Relaxed structures: Os2B3

In Os2B3, one Os atom in 16 was replaced by Mo or Ag. All runs used one cell of 40 atoms, in which the atoms and the lattice relaxed.

Mo substituting for Os in Os2B3 (P63/mmc), 1 in 16, relaxed in r2SCAN (our DFT code):
{"group": "P3m1", "cell": {"a": 5.839, "c": 12.956}, "sites": [["B", "1a", 0, 0, 0.0308], ["B", "1a", 0, 0, 0.2503], ["B", "1a", 0, 0, 0.4715], ["B", "1c", "2/3", "1/3", 0.5306], ["B", "1c", "2/3", "1/3", 0.7496], ["B", "1c", "2/3", "1/3", 0.9696], ["B", "3d", 0.0001, 0.5001, 0.0304], ["B", "3d", 0.0002, 0.5001, 0.2496], ["B", "3d", 0.0023, 0.5011, 0.4697], ["B", "3d", 0.1649, 0.3297, 0.5288], ["B", "3d", 0.1663, 0.3326, 0.9697], ["B", "3d", 0.1674, 0.3348, 0.7516], ["Mo", "1a", 0, 0, 0.6408], ["Os", "1a", 0, 0, 0.8615], ["Os", "1c", "2/3", "1/3", 0.1398], ["Os", "1c", "2/3", "1/3", 0.3603], ["Os", "3d", 0.0005, 0.5003, 0.8607], ["Os", "3d", 0.0011, 0.5005, 0.6395], ["Os", "3d", 0.1666, 0.3333, 0.1396], ["Os", "3d", 0.1671, 0.3342, 0.3587]]}

Mo substituting for Os in Os2B3 (P63/mmc), 1 in 16, relaxed in PBEsol (our DFT code):
{"group": "P3m1", "cell": {"a": 5.813, "c": 12.941}, "sites": [["B", "1a", 0, 0, 0.0308], ["B", "1a", 0, 0, 0.2502], ["B", "1a", 0, 0, 0.4715], ["B", "1c", "2/3", "1/3", 0.5306], ["B", "1c", "2/3", "1/3", 0.7496], ["B", "1c", "2/3", "1/3", 0.9696], ["B", "3d", 0.0001, 0.5001, 0.2497], ["B", "3d", 0.0002, 0.5001, 0.0304], ["B", "3d", 0.0022, 0.5011, 0.4697], ["B", "3d", 0.1649, 0.3298, 0.529], ["B", "3d", 0.1663, 0.3326, 0.9697], ["B", "3d", 0.1673, 0.3346, 0.7514], ["Mo", "1a", 0, 0, 0.6409], ["Os", "1a", 0, 0, 0.8613], ["Os", "1c", "2/3", "1/3", 0.1399], ["Os", "1c", "2/3", "1/3", 0.3602], ["Os", "3d", 0.0005, 0.5003, 0.8605], ["Os", "3d", 0.0012, 0.5006, 0.6396], ["Os", "3d", 0.1666, 0.3332, 0.1397], ["Os", "3d", 0.1671, 0.3341, 0.3588]]}

Mo substituting for Os in Os2B3 (P63/mmc), 1 in 16, relaxed in BEEF-vdW (VASP):
{"group": "P3m1", "cell": {"a": 5.864, "c": 13.038}, "sites": [["B", "1a", 0, 0, 0.0303], ["B", "1a", 0, 0, 0.2503], ["B", "1a", 0, 0, 0.4722], ["B", "1c", "2/3", "1/3", 0.5301], ["B", "1c", "2/3", "1/3", 0.7497], ["B", "1c", "2/3", "1/3", 0.9701], ["B", "3d", 0.0001, 0.5001, 0.0299], ["B", "3d", 0.0002, 0.5001, 0.2496], ["B", "3d", 0.0023, 0.5011, 0.4702], ["B", "3d", 0.1647, 0.3294, 0.5285], ["B", "3d", 0.1663, 0.3326, 0.9702], ["B", "3d", 0.1672, 0.3344, 0.7515], ["Mo", "1a", 0, 0, 0.6409], ["Os", "1a", 0, 0, 0.8614], ["Os", "1c", "2/3", "1/3", 0.1398], ["Os", "1c", "2/3", "1/3", 0.3603], ["Os", "3d", 0.0006, 0.5003, 0.8606], ["Os", "3d", 0.001, 0.5005, 0.6395], ["Os", "3d", 0.1666, 0.3332, 0.1396], ["Os", "3d", 0.1671, 0.3342, 0.3588]]}

Mo substituting for Os in Os2B3 (P63/mmc), 1 in 16, relaxed in HSE06 (our DFT code):
{"group": "P3m1", "cell": {"a": 5.808, "c": 12.915}, "sites": [["B", "1a", 0, 0, 0.0312], ["B", "1a", 0, 0, 0.2502], ["B", "1a", 0, 0, 0.4711], ["B", "1c", "2/3", "1/3", 0.5311], ["B", "1c", "2/3", "1/3", 0.7499], ["B", "1c", "2/3", "1/3", 0.969], ["B", "3d", 0.0001, 0.5001, 0.0309], ["B", "3d", 0.0002, 0.5001, 0.2496], ["B", "3d", 0.0025, 0.5012, 0.4692], ["B", "3d", 0.1648, 0.3296, 0.5294], ["B", "3d", 0.1663, 0.3327, 0.9691], ["B", "3d", 0.1673, 0.3347, 0.7516], ["Mo", "1a", 0, 0, 0.6407], ["Os", "1a", 0, 0, 0.8615], ["Os", "1c", "2/3", "1/3", 0.1398], ["Os", "1c", "2/3", "1/3", 0.3603], ["Os", "3d", 0.0005, 0.5003, 0.8607], ["Os", "3d", 0.0008, 0.5004, 0.6395], ["Os", "3d", 0.1666, 0.3333, 0.1395], ["Os", "3d", 0.1671, 0.3342, 0.3588]]}

Ag substituting for Os in Os2B3 (P63/mmc), 1 in 16, relaxed in r2SCAN (our DFT code):
{"group": "P3m1", "cell": {"a": 5.88, "c": 12.902}, "sites": [["Ag", "1a", 0, 0, 0.6398], ["B", "1a", 0, 0, 0.0316], ["B", "1a", 0, 0, 0.2485], ["B", "1a", 0, 0, 0.464], ["B", "1c", "2/3", "1/3", 0.5327], ["B", "1c", "2/3", "1/3", 0.7468], ["B", "1c", "2/3", "1/3", 0.9706], ["B", "3d", 0, 0.5, 0.0315], ["B", "3d", 0.0003, 0.5001, 0.25], ["B", "3d", 0.167, 0.334, 0.9695], ["B", "3d", 0.1701, 0.3402, 0.7545], ["B", "3d", 0.1709, 0.3418, 0.5272], ["B", "3d", 0.5007, 0.0015, 0.4692], ["Os", "1a", 0, 0, 0.8611], ["Os", "1c", "2/3", "1/3", 0.1403], ["Os", "1c", "2/3", "1/3", 0.3602], ["Os", "3d", 0.1664, 0.3329, 0.3592], ["Os", "3d", 0.1668, 0.3335, 0.1398], ["Os", "3d", 0.5007, 0.0013, 0.8609], ["Os", "3d", 0.5007, 0.0015, 0.6397]]}

Ag substituting for Os in Os2B3 (P63/mmc), 1 in 16, relaxed in PBEsol (our DFT code):
{"group": "P3m1", "cell": {"a": 5.854, "c": 12.883}, "sites": [["Ag", "1a", 0, 0, 0.6393], ["B", "1a", 0, 0, 0.0317], ["B", "1a", 0, 0, 0.2487], ["B", "1a", 0, 0, 0.464], ["B", "1c", "2/3", "1/3", 0.5326], ["B", "1c", "2/3", "1/3", 0.7474], ["B", "1c", "2/3", "1/3", 0.9704], ["B", "3d", 0, 0.5, 0.0315], ["B", "3d", 0.0002, 0.5001, 0.2501], ["B", "3d", 0.167, 0.3341, 0.9696], ["B", "3d", 0.1694, 0.3388, 0.7538], ["B", "3d", 0.1706, 0.3411, 0.5275], ["B", "3d", 0.5007, 0.0015, 0.4693], ["Os", "1a", 0, 0, 0.8611], ["Os", "1c", "2/3", "1/3", 0.1404], ["Os", "1c", "2/3", "1/3", 0.3601], ["Os", "3d", 0.1665, 0.333, 0.3592], ["Os", "3d", 0.1668, 0.3335, 0.14], ["Os", "3d", 0.5006, 0.0011, 0.8607], ["Os", "3d", 0.5007, 0.0013, 0.6399]]}

Ag substituting for Os in Os2B3 (P63/mmc), 1 in 16, relaxed in BEEF-vdW (VASP):
{"group": "P3m1", "cell": {"a": 5.905, "c": 12.994}, "sites": [["Ag", "1a", 0, 0, 0.6406], ["B", "1a", 0, 0, 0.0313], ["B", "1a", 0, 0, 0.2485], ["B", "1a", 0, 0, 0.4646], ["B", "1c", "2/3", "1/3", 0.532], ["B", "1c", "2/3", "1/3", 0.747], ["B", "1c", "2/3", "1/3", 0.9711], ["B", "3d", 0.0001, 0.5, 0.031], ["B", "3d", 0.0003, 0.5002, 0.25], ["B", "3d", 0.167, 0.3339, 0.9701], ["B", "3d", 0.1702, 0.3404, 0.7545], ["B", "3d", 0.1707, 0.3414, 0.5264], ["B", "3d", 0.5007, 0.0014, 0.4697], ["Os", "1a", 0, 0, 0.8614], ["Os", "1c", "2/3", "1/3", 0.1403], ["Os", "1c", "2/3", "1/3", 0.3602], ["Os", "3d", 0.1664, 0.3328, 0.359], ["Os", "3d", 0.1668, 0.3335, 0.1398], ["Os", "3d", 0.5006, 0.0013, 0.8609], ["Os", "3d", 0.5006, 0.0013, 0.6397]]}

Ag substituting for Os in Os2B3 (P63/mmc), 1 in 16, relaxed in HSE06 (our DFT code):
{"group": "P3m1", "cell": {"a": 5.849, "c": 12.872}, "sites": [["Ag", "1a", 0, 0, 0.6393], ["B", "1a", 0, 0, 0.0324], ["B", "1a", 0, 0, 0.2483], ["B", "1a", 0, 0, 0.4627], ["B", "1c", "2/3", "1/3", 0.5334], ["B", "1c", "2/3", "1/3", 0.7467], ["B", "1c", "2/3", "1/3", 0.9703], ["B", "3d", 0.0001, 0.5001, 0.0321], ["B", "3d", 0.0002, 0.5001, 0.25], ["B", "3d", 0.1671, 0.3341, 0.9692], ["B", "3d", 0.1698, 0.3396, 0.7549], ["B", "3d", 0.1707, 0.3413, 0.5274], ["B", "3d", 0.5008, 0.0015, 0.4686], ["Os", "1a", 0, 0, 0.8616], ["Os", "1c", "2/3", "1/3", 0.1403], ["Os", "1c", "2/3", "1/3", 0.3604], ["Os", "3d", 0.1665, 0.333, 0.3592], ["Os", "3d", 0.1668, 0.3335, 0.1397], ["Os", "3d", 0.5007, 0.0013, 0.861], ["Os", "3d", 0.5008, 0.0016, 0.6396]]}
